Relaxed structures: InAl2As2P

In InAl2As2P, every Al atom was replaced by B, Ga or Au. Each began in the structure of InAl2As2P, and the atoms and the lattice relaxed within its symmetry.

InGa2As2P (P3m1), relaxed in PBEsol (VASP):
{"group": "P3m1", "cell": {"a": 4.034, "c": 20.078}, "sites": [["As", "1a", 0, 0, 0.6356], ["As", "1a", 0, 0, 0.9534], ["As", "1c", "2/3", "1/3", 0.1155], ["As", "1c", "2/3", "1/3", 0.4523], ["Ga", "1a", 0, 0, 0.8306], ["Ga", "1c", "2/3", "1/3", 0.3303], ["Ga", "1c", "2/3", "1/3", 0.6764], ["Ga", "1c", "2/3", "1/3", 0.9937], ["In", "1a", 0, 0, 0.1681], ["In", "1a", 0, 0, 0.5048], ["P", "1a", 0, 0, 0.2949], ["P", "1c", "2/3", "1/3", 0.7946]]}

InGa2As2P (P3m1), held on the lattice of InAl2As2P, relaxed in PBEsol (VASP):
{"group": "P3m1", "cell": {"a": 4.047, "c": 20.034}, "sites": [["As", "1a", 0, 0, 0.6357], ["As", "1a", 0, 0, 0.9536], ["As", "1c", "2/3", "1/3", 0.1156], ["As", "1c", "2/3", "1/3", 0.4525], ["Ga", "1a", 0, 0, 0.8304], ["Ga", "1c", "2/3", "1/3", 0.3302], ["Ga", "1c", "2/3", "1/3", 0.6762], ["Ga", "1c", "2/3", "1/3", 0.9936], ["In", "1a", 0, 0, 0.168], ["In", "1a", 0, 0, 0.5046], ["P", "1a", 0, 0, 0.295], ["P", "1c", "2/3", "1/3", 0.7947]]}
